Relaxed structures: RbAlO2

Biaxial strain was applied to RbAlO2 in the (001) plane. Positive strain is tensile. Indices refer to the conventional cell of the ordered crystal (Pna21). The atoms and the rest of the lattice relaxed, so that the only stress is the imposed one.

RbAlO2 (Pna21), -1% biaxial strain in the (001) plane, relaxed in PBE (VASP):
{"group": "Pna2_1", "cell": {"a": 5.632, "b": 7.88, "c": 5.774}, "sites": [["Al", "4a", 0.0384, 0.8742, 0.5055], ["O", "4a", 0.0015, 0.9848, 0.2409], ["O", "4a", 0.1679, 0.2948, 0.0189], ["Rb", "4a", 0.0511, 0.3749, 0.5093]]}

RbAlO2 (Pna21), -2% biaxial strain in the (001) plane, relaxed in PBE (VASP):
{"group": "Pna2_1", "cell": {"a": 5.575, "b": 7.8, "c": 5.813}, "sites": [["Al", "4a", 0.0427, 0.8743, 0.506], ["O", "4a", 0.0003, 0.9971, 0.2534], ["O", "4a", 0.1581, 0.3001, 0.0086], ["Rb", "4a", 0.0559, 0.3729, 0.5066]]}

RbAlO2 (Pna21), -3% biaxial strain in the (001) plane, relaxed in PBE (VASP):
{"group": "Pna2_1", "cell": {"a": 5.518, "b": 7.721, "c": 5.838}, "sites": [["Al", "4a", 0.0453, 0.8747, 0.5061], ["O", "4a", 0, 0.9995, 0.2557], ["O", "4a", 0.1518, 0.3037, 0.0066], ["Rb", "4a", 0.0574, 0.3709, 0.5062]]}

RbAlO2 (Pna21), -3% biaxial strain in the (001) plane, other dimensions held, relaxed in PBE (VASP):
{"group": "Pna2_1", "cell": {"a": 5.518, "b": 7.721, "c": 5.701}, "sites": [["Al", "4a", 0.0419, 0.8744, 0.5052], ["O", "4a", 0.0031, 0.9755, 0.2321], ["O", "4a", 0.1583, 0.3005, 0.0272], ["Rb", "4a", 0.0458, 0.3721, 0.5101]]}
